Relaxed structures: Mn3S2Se

In Mn3S2Se, the spins of the Mn atoms were started parallel, alternating in sign from one plane of Mn to the next, or absent. Indices refer to the conventional cell of the ordered crystal (I-4m2). On the cubic axes of the simpler crystal in which S and Se aren't told apart, (100) is of the type {110}. The atoms, the lattice and the sizes of the moments relaxed in each state.

Mn3S2Se (I-4m2), spins ferromagnetic, relaxed in PBE (GPAW):
{"group": "I-4m2", "cell": {"a": 4.054, "c": 17.186}, "sites": [["Mn", "2a", 0, 0, 0], ["Mn", "4e", 0, 0, 0.3404], ["S", "4f", 0, 0.5, 0.58], ["Se", "2c", 0, 0.5, 0.25]]}

Mn3S2Se (I-4m2), spins ferromagnetic, relaxed in PBEsol (VASP):
{"group": "I-4m2", "cell": {"a": 3.952, "c": 16.786}, "sites": [["Mn", "2a", 0, 0, 0], ["Mn", "4e", 0, 0, 0.3412], ["S", "4f", 0, 0.5, 0.5799], ["Se", "2c", 0, 0.5, 0.25]]}

Mn3S2Se (I-4m2), spins ferromagnetic, relaxed in revPBE (SIESTA):
{"group": "I-4m2", "cell": {"a": 4.111, "c": 17.41}, "sites": [["Mn", "2a", 0, 0, 0], ["Mn", "4e", 0, 0, 0.3406], ["S", "4f", 0, 0.5, 0.5797], ["Se", "2c", 0, 0.5, 0.25]]}

Mn3S2Se (I-4m2), spins alternating (100) planes, relaxed in PBE (GPAW):
{"group": "I-4m2", "cell": {"a": 3.988, "c": 16.407}, "sites": [["Mn", "2a", 0, 0, 0], ["Mn", "4e", 0, 0, 0.3422], ["S", "4f", 0, 0.5, 0.0796], ["Se", "2d", 0, 0.5, 0.75]]}

Mn3S2Se (I-4m2), spins alternating (100) planes, relaxed in PBEsol (VASP):
{"group": "I-4m2", "cell": {"a": 3.915, "c": 15.994}, "sites": [["Mn", "2a", 0, 0, 0], ["Mn", "4e", 0, 0, 0.3429], ["S", "4f", 0, 0.5, 0.0794], ["Se", "2d", 0, 0.5, 0.75]]}

Mn3S2Se (I-4m2), spins alternating (100) planes, relaxed in revPBE (SIESTA):
{"group": "I-4m2", "cell": {"a": 4.055, "c": 16.746}, "sites": [["Mn", "2a", 0, 0, 0], ["Mn", "4e", 0, 0, 0.3425], ["S", "4f", 0, 0.5, 0.0793], ["Se", "2d", 0, 0.5, 0.75]]}

Mn3S2Se (I-4m2), no spin, relaxed in PBE (GPAW):
{"group": "I-4m2", "cell": {"a": 3.559, "c": 15.575}, "sites": [["Mn", "2a", 0, 0, 0], ["Mn", "4e", 0, 0, 0.3466], ["S", "4f", 0, 0.5, 0.5776], ["Se", "2c", 0, 0.5, 0.25]]}

Mn3S2Se (I-4m2), no spin, relaxed in PBEsol (VASP):
{"group": "I-4m2", "cell": {"a": 3.492, "c": 15.526}, "sites": [["Mn", "2a", 0, 0, 0], ["Mn", "4e", 0, 0, 0.3465], ["S", "4f", 0, 0.5, 0.5776], ["Se", "2c", 0, 0.5, 0.25]]}

Mn3S2Se (I-4m2), no spin, relaxed in revPBE (SIESTA):
{"group": "I-4m2", "cell": {"a": 3.603, "c": 15.705}, "sites": [["Mn", "2a", 0, 0, 0], ["Mn", "4e", 0, 0, 0.3489], ["S", "4f", 0, 0.5, 0.5769], ["Se", "2c", 0, 0.5, 0.25]]}
